Relaxed structures: Pd8As2P

One point defect at a time was put into Pd8As2P: As vacancy; Pd vacancy (11-fold site). The perfect cell has 33 atoms. Its lattice was held, and the atoms relaxed.

Pd8As2P (P-1), relaxed in r2SCAN:
{"group": "P-1", "cell": {"a": 4.094, "b": 5.898, "c": 7.633, "alpha": 109.66, "beta": 105.56, "gamma": 90.0}, "sites": [["As", "2i", 0.3245, 0.3127, 0.6489], ["P", "1a", 0, 0, 0], ["Pd", "2i", 0.0862, 0.4271, 0.1725], ["Pd", "2i", 0.1672, 0.9641, 0.3343], ["Pd", "2i", 0.2967, 0.6905, 0.5938], ["Pd", "2i", 0.4668, 0.1869, 0.9334]]}

Pd8As2P (P-1), relaxed in PBEsol:
{"group": "P-1", "cell": {"a": 4.1, "b": 5.857, "c": 7.476, "alpha": 109.78, "beta": 105.92, "gamma": 90.0}, "sites": [["As", "2i", 0.3237, 0.3138, 0.6477], ["P", "1a", 0, 0, 0], ["Pd", "2i", 0.0883, 0.4313, 0.1766], ["Pd", "2i", 0.1651, 0.961, 0.3302], ["Pd", "2i", 0.3002, 0.6982, 0.6], ["Pd", "2i", 0.4698, 0.194, 0.9398]]}

A neutral As vacancy in Pd8As2P (P-1), 33-atom cell, relaxed in r2SCAN:
32
Lattice="2.0835 -4.0943 -5.5174 7.3529 2.0472 0.0316 5.2694 -6.1415 5.549" pbc="T T T"
Pd 4.47 -2.039 -3.758
Pd 9.683 -2.173 -3.271
Pd 6.897 -6.219 -2.322
Pd 6.915 -2.023 -2.172
Pd 5.046 -4.185 -2.086
As 10.586 -4.041 -1.788
As 2.946 -2.052 -1.826
Pd 12.455 -6.264 -1.618
Pd 8.389 -8.125 -1.076
Pd 8.176 -4.122 -1.03
Pd 7.997 0.07 -0.569
Pd 9.803 -2.042 -0.358
Pd 2.589 -0.019 -0.18
P 7.401 -10.022 -0.072
Pd 9.973 -6.063 -0.085
Pd 4.699 -2.226 -0.073
P 7.385 -6.066 -0.004
Pd 4.846 -6.054 0.061
P 7.115 -1.992 0.188
Pd 12.373 -8.203 0.472
Pd 6.559 -8.039 1.012
Pd 6.461 -4.068 1.15
Pd 6.019 -0.296 1.422
As 4.044 -4.066 1.646
Pd 2.423 -2.148 1.632
Pd 9.782 -3.995 1.746
As 11.537 -6.222 1.844
Pd 7.892 -6.05 2.379
Pd 7.791 -2.08 2.51
Pd 5.086 -6.168 3.068
Pd 10.388 -6.033 3.972
As 8.723 -4.137 3.994

A neutral As vacancy in Pd8As2P (P-1), 33-atom cell, relaxed in PBEsol:
32
Lattice="2.0609 -4.1003 -5.4819 7.1897 2.0502 -0.0002 5.1287 -6.1505 5.4817" pbc="T T T"
Pd 4.362 -2.05 -3.758
Pd 9.472 -2.194 -3.296
Pd 6.73 -6.256 -2.368
Pd 6.752 -2.032 -2.158
Pd 4.95 -4.195 -2.103
As 10.373 -4.028 -1.82
As 2.835 -2.065 -1.846
Pd 12.239 -6.304 -1.617
Pd 5.035 0.109 -1.534
Pd 8.211 -8.14 -1.157
Pd 7.984 -4.174 -1.144
Pd 7.774 0.108 -0.609
Pd 9.489 -2.046 -0.405
Pd 2.538 -0.009 -0.157
P 7.243 -10.008 -0.125
Pd 9.748 -6.075 -0.11
Pd 4.583 -2.255 -0.104
Pd 4.774 -6.066 0.038
P 7.252 -6.079 -0.036
P 6.98 -1.969 0.192
Pd 12.093 -8.202 0.463
Pd 6.464 -8.045 1.002
Pd 6.369 -4.064 1.106
Pd 5.832 -0.298 1.403
As 3.951 -4.083 1.603
Pd 2.336 -2.158 1.58
Pd 9.536 -3.979 1.657
As 11.281 -6.23 1.813
Pd 7.747 -6.043 2.361
Pd 7.617 -2.065 2.502
Pd 4.967 -6.178 2.972
As 8.543 -4.136 3.926

A neutral Pd vacancy (11-fold site) in Pd8As2P (P-1), 33-atom cell, relaxed in r2SCAN (doubtful: the result may have an error that comes from the set-up or the analysis):
32
Lattice="2.0835 -4.0943 -5.5174 7.3529 2.0472 0.0316 5.2694 -6.1415 5.549" pbc="T T T"
Pd 4.439 -2.071 -3.733
As 5.932 -4.048 -3.544
Pd 9.786 -2.09 -3.326
Pd 6.838 -6.041 -2.251
Pd 6.974 -2.068 -2.225
As 10.48 -4.099 -1.807
As 2.944 -2.038 -1.804
Pd 12.562 -6.322 -1.665
Pd 8.286 -8.12 -1.1
Pd 8.216 -4.061 -0.784
Pd 8.039 0.004 -0.595
Pd 9.997 -2.037 -0.416
Pd 2.583 0.011 -0.254
Pd 10.003 -6.139 -0.193
Pd 4.854 -6.045 -0.073
P 7.373 -6.098 0.03
Pd 4.749 -2.169 -0.038
P 7.124 -2.074 0.139
Pd 12.27 -8.219 0.42
Pd 6.486 -8.055 0.992
Pd 6.402 -4.108 1.253
Pd 6.189 -0.226 1.436
As 4.034 -4.076 1.605
Pd 9.855 -4.07 1.687
Pd 2.403 -2.072 1.678
As 11.5 -6.184 1.804
Pd 7.918 -6.093 2.342
Pd 7.886 -2.109 2.397
Pd 5.143 -6.224 3.039
Pd 10.413 -6.034 3.932
As 8.656 -4.11 3.865
P 5.184 -5.982 5.397

A neutral Pd vacancy (11-fold site) in Pd8As2P (P-1), 33-atom cell, relaxed in PBEsol (doubtful: the result may have an error that comes from the set-up or the analysis):
32
Lattice="2.0609 -4.1003 -5.4819 7.1897 2.0502 -0.0002 5.1287 -6.1505 5.4817" pbc="T T T"
Pd 8.113 -4.349 -4.06
Pd 4.314 -2.093 -3.787
As 5.781 -4.064 -3.517
Pd 9.551 -2.107 -3.33
Pd 6.671 -6.083 -2.299
Pd 6.757 -2.075 -2.217
As 10.272 -4.081 -1.839
As 2.866 -2.056 -1.826
Pd 12.327 -6.359 -1.649
Pd 8.115 -8.122 -1.186
Pd 8.004 -4.092 -0.891
Pd 7.811 0.021 -0.659
Pd 9.694 -2.037 -0.436
Pd 2.493 0.003 -0.289
Pd 9.765 -6.136 -0.213
Pd 4.773 -6.05 -0.077
Pd 4.643 -2.18 -0.058
P 7.235 -6.108 -0.009
P 7.027 -2.082 0.128
Pd 12.016 -8.231 0.423
Pd 6.39 -8.061 0.968
Pd 6.299 -4.104 1.226
As 3.935 -4.065 1.595
Pd 9.626 -4.056 1.614
Pd 2.305 -2.07 1.602
As 11.243 -6.198 1.771
Pd 7.787 -6.093 2.297
Pd 7.73 -2.109 2.393
Pd 5.036 -6.225 2.94
As 8.482 -4.116 3.818
Pd 10.188 -6.021 3.911
P 5.073 -5.965 5.305
